Relaxed structures: TaNbTiN3

A uniaxial stress strained TaNbTiN3 along [11-20]. Positive strain is tensile. The atoms and the rest of the lattice relaxed, so that the only stress is the imposed one.

TaNbTiN3 (P-6m2), relaxed in PBE (VASP):
{"group": "P-6m2", "cell": {"a": 2.968, "c": 16.328}, "sites": [["N", "2g", 0, 0, 0.0811], ["N", "2g", 0, 0, 0.2503], ["N", "2g", 0, 0, 0.4185], ["Nb", "2i", "2/3", "1/3", 0.1635], ["Ta", "2h", "1/3", "2/3", 0.3361], ["Ti", "1c", "1/3", "2/3", 0], ["Ti", "1f", "2/3", "1/3", 0.5]]}

TaNbTiN3 (P-6m2), relaxed in revTPSS (VASP):
{"group": "P-6m2", "cell": {"a": 2.963, "c": 16.35}, "sites": [["N", "2g", 0, 0, 0.0805], ["N", "2g", 0, 0, 0.2521], ["N", "2g", 0, 0, 0.4187], ["Nb", "2i", "2/3", "1/3", 0.1642], ["Ta", "2h", "1/3", "2/3", 0.3368], ["Ti", "1c", "1/3", "2/3", 0], ["Ti", "1f", "2/3", "1/3", 0.5]]}

TaNbTiN3 (P-6m2), -1% uniaxial strain along [11-20], relaxed in PBE (VASP):
{"group": "Amm2", "cell": {"a": 16.356, "b": 2.938, "c": 5.155}, "sites": [["N", "4c", 0.081, 0, 0.0003], ["N", "4c", 0.2503, 0, 0], ["N", "4c", 0.4185, 0, 0.9997], ["Nb", "4c", 0.1635, 0, 0.333], ["Ta", "4c", 0.3361, 0, 0.667], ["Ti", "2a", 0, 0, 0.6674], ["Ti", "2b", 0.5, 0, 0.3327]]}

TaNbTiN3 (P-6m2), -1% uniaxial strain along [11-20], relaxed in revTPSS (VASP):
{"group": "Amm2", "cell": {"a": 16.379, "b": 2.933, "c": 5.146}, "sites": [["N", "4c", 0.0804, 0, 0.0003], ["N", "4c", 0.2521, 0, 0], ["N", "4c", 0.4188, 0, 0.9997], ["Nb", "4c", 0.1642, 0, 0.3327], ["Ta", "4c", 0.3368, 0, 0.6672], ["Ti", "2a", 0, 0, 0.6681], ["Ti", "2b", 0.5, 0, 0.3321]]}

TaNbTiN3 (P-6m2), +1% uniaxial strain along [11-20], relaxed in PBE (VASP):
{"group": "Amm2", "cell": {"a": 16.301, "b": 2.998, "c": 5.127}, "sites": [["N", "4c", 0.0812, 0, 0.0003], ["N", "4c", 0.2503, 0, 0], ["N", "4c", 0.4184, 0, 0.9997], ["Nb", "4c", 0.1635, 0, 0.6664], ["Ta", "4c", 0.3361, 0, 0.3336], ["Ti", "2a", 0, 0, 0.3338], ["Ti", "2b", 0.5, 0, 0.6663]]}

TaNbTiN3 (P-6m2), +1% uniaxial strain along [11-20], relaxed in revTPSS (VASP):
{"group": "Amm2", "cell": {"a": 16.32, "b": 2.992, "c": 5.117}, "sites": [["N", "4c", 0.0806, 0, 0.0003], ["N", "4c", 0.2521, 0, 0], ["N", "4c", 0.4186, 0, 0.9998], ["Nb", "4c", 0.1642, 0, 0.6661], ["Ta", "4c", 0.3368, 0, 0.3338], ["Ti", "2a", 0, 0, 0.3344], ["Ti", "2b", 0.5, 0, 0.6658]]}

TaNbTiN3 (P-6m2), +2% uniaxial strain along [11-20], relaxed in PBE (VASP):
{"group": "Amm2", "cell": {"a": 16.274, "b": 3.028, "c": 5.113}, "sites": [["N", "4c", 0.0813, 0, 0.0006], ["N", "4c", 0.2504, 0, 0.9999], ["N", "4c", 0.4183, 0, 0.9995], ["Nb", "4c", 0.1635, 0, 0.6662], ["Ta", "4c", 0.3361, 0, 0.3337], ["Ti", "2a", 0, 0, 0.334], ["Ti", "2b", 0.5, 0, 0.6661]]}

TaNbTiN3 (P-6m2), +2% uniaxial strain along [11-20], relaxed in revTPSS (VASP):
{"group": "Amm2", "cell": {"a": 16.291, "b": 3.022, "c": 5.103}, "sites": [["N", "4c", 0.0806, 0, 0.0006], ["N", "4c", 0.2521, 0, 0.9999], ["N", "4c", 0.4186, 0, 0.9996], ["Nb", "4c", 0.1642, 0, 0.6656], ["Ta", "4c", 0.3368, 0, 0.3341], ["Ti", "2a", 0, 0, 0.3354], ["Ti", "2b", 0.5, 0, 0.665]]}

TaNbTiN3 (P-6m2), +2% uniaxial strain along [11-20], other dimensions held, relaxed in PBE (VASP):
{"group": "Amm2", "cell": {"a": 16.329, "b": 3.028, "c": 5.141}, "sites": [["N", "4c", 0.0814, 0, 0.0005], ["N", "4c", 0.2504, 0, 0.9999], ["N", "4c", 0.4181, 0, 0.9996], ["Nb", "4c", 0.1635, 0, 0.6664], ["Ta", "4c", 0.336, 0, 0.3335], ["Ti", "2a", 0, 0, 0.3336], ["Ti", "2b", 0.5, 0, 0.6665]]}

TaNbTiN3 (P-6m2), +2% uniaxial strain along [11-20], other dimensions held, relaxed in revTPSS (VASP):
{"group": "Amm2", "cell": {"a": 16.348, "b": 3.022, "c": 5.132}, "sites": [["N", "4c", 0.0807, 0, 0.0005], ["N", "4c", 0.2522, 0, 0.9999], ["N", "4c", 0.4184, 0, 0.9996], ["Nb", "4c", 0.1642, 0, 0.6659], ["Ta", "4c", 0.3368, 0, 0.3339], ["Ti", "2a", 0, 0, 0.3348], ["Ti", "2b", 0.5, 0, 0.6655]]}
